Relaxed structures: Cs2KScCl6

One point defect at a time was put into Cs2KScCl6: Cl vacancy; K-on-Cs antisite. The perfect cell has 30 atoms. Its lattice was held, and the atoms relaxed.

A neutral K-on-Cs antisite in Cs2KScCl6 (Fm-3m), 30-atom cell, relaxed in PBE (VASP):
{"group": "I-4m2", "cell": {"a": 7.827, "c": 33.206}, "sites": [["Cl", "4e", 0, 0, 0.0754], ["Cl", "4e", 0, 0, 0.2572], ["Cl", "4e", 0, 0, 0.408], ["Cl", "8g", 0.2262, 0.2262, 0], ["Cl", "16j", 0.225, 0.2275, 0.6679], ["Cs", "2c", 0, 0.5, 0.25], ["Cs", "4f", 0, 0.5, 0.0836], ["Cs", "4f", 0, 0.5, 0.5841], ["K", "2b", 0, 0, 0.5], ["K", "2d", 0, 0.5, 0.75], ["K", "4e", 0, 0, 0.1666], ["Sc", "2a", 0, 0, 0], ["Sc", "4e", 0, 0, 0.3324]]}
